Relaxed structures: Mn2Fe3Pt4Ni3

A uniaxial stress strained Mn2Fe3Pt4Ni3 along [001]. Positive strain is tensile. Indices refer to the conventional cell of the ordered crystal (Amm2). On the tetragonal axes of the simpler crystal in which Mn and Pt aren't told apart, [001] is of the type <110>. The atoms and the rest of the lattice relaxed, so that the only stress is the imposed one.

Mn2Fe3Pt4Ni3 (Amm2), -3% uniaxial strain along [001], spin-polarized, relaxed in PBE (VASP):
{"group": "Amm2", "cell": {"a": 3.772, "b": 16.132, "c": 5.21}, "sites": [["Fe", "2a", 0, 0, 0.9933], ["Fe", "4d", 0, 0.1668, 0.5057], ["Mn", "4e", 0.5, 0.0827, 0.2477], ["Ni", "2a", 0, 0, 0.4857], ["Ni", "4d", 0, 0.1643, 0.0056], ["Pt", "4e", 0.5, 0.0826, 0.7469], ["Pt", "4e", 0.5, 0.2468, 0.2545]]}

Mn2Fe3Pt4Ni3 (Amm2), -1.5% uniaxial strain along [001], spin-polarized, relaxed in PBE (VASP):
{"group": "Amm2", "cell": {"a": 3.737, "b": 16.132, "c": 5.29}, "sites": [["Fe", "2a", 0, 0, 0.9928], ["Fe", "4d", 0, 0.1669, 0.5063], ["Mn", "4e", 0.5, 0.0827, 0.2476], ["Ni", "2a", 0, 0, 0.4846], ["Ni", "4d", 0, 0.1642, 0.0059], ["Pt", "4e", 0.5, 0.0826, 0.7466], ["Pt", "4e", 0.5, 0.2471, 0.255]]}

Mn2Fe3Pt4Ni3 (Amm2), +1.5% uniaxial strain along [001], spin-polarized, relaxed in PBE (VASP):
{"group": "Amm2", "cell": {"a": 3.662, "b": 16.151, "c": 5.451}, "sites": [["Fe", "2a", 0, 0, 0.9927], ["Fe", "4d", 0, 0.1669, 0.5071], ["Mn", "4e", 0.5, 0.0827, 0.2475], ["Ni", "2a", 0, 0, 0.4821], ["Ni", "4d", 0, 0.1639, 0.0062], ["Pt", "4e", 0.5, 0.0826, 0.7461], ["Pt", "4e", 0.5, 0.2474, 0.2557]]}

Mn2Fe3Pt4Ni3 (Amm2), +3% uniaxial strain along [001], spin-polarized, relaxed in PBE (VASP):
{"group": "Amm2", "cell": {"a": 3.624, "b": 16.16, "c": 5.532}, "sites": [["Fe", "2a", 0, 0, 0.9929], ["Fe", "4d", 0, 0.1669, 0.5075], ["Mn", "4e", 0.5, 0.0827, 0.2475], ["Ni", "2a", 0, 0, 0.4807], ["Ni", "4d", 0, 0.1637, 0.0063], ["Pt", "4e", 0.5, 0.0826, 0.7458], ["Pt", "4e", 0.5, 0.2475, 0.2561]]}

Mn2Fe3Pt4Ni3 (Amm2), +3% uniaxial strain along [001], other dimensions held, spin-polarized, relaxed in PBE (VASP):
{"group": "Amm2", "cell": {"a": 3.699, "b": 16.142, "c": 5.532}, "sites": [["Fe", "2a", 0, 0, 0.9901], ["Fe", "4d", 0, 0.1674, 0.5098], ["Mn", "4e", 0.5, 0.0829, 0.2469], ["Ni", "2a", 0, 0, 0.482], ["Ni", "4d", 0, 0.1641, 0.0049], ["Pt", "4e", 0.5, 0.0827, 0.7456], ["Pt", "4e", 0.5, 0.2471, 0.2568]]}
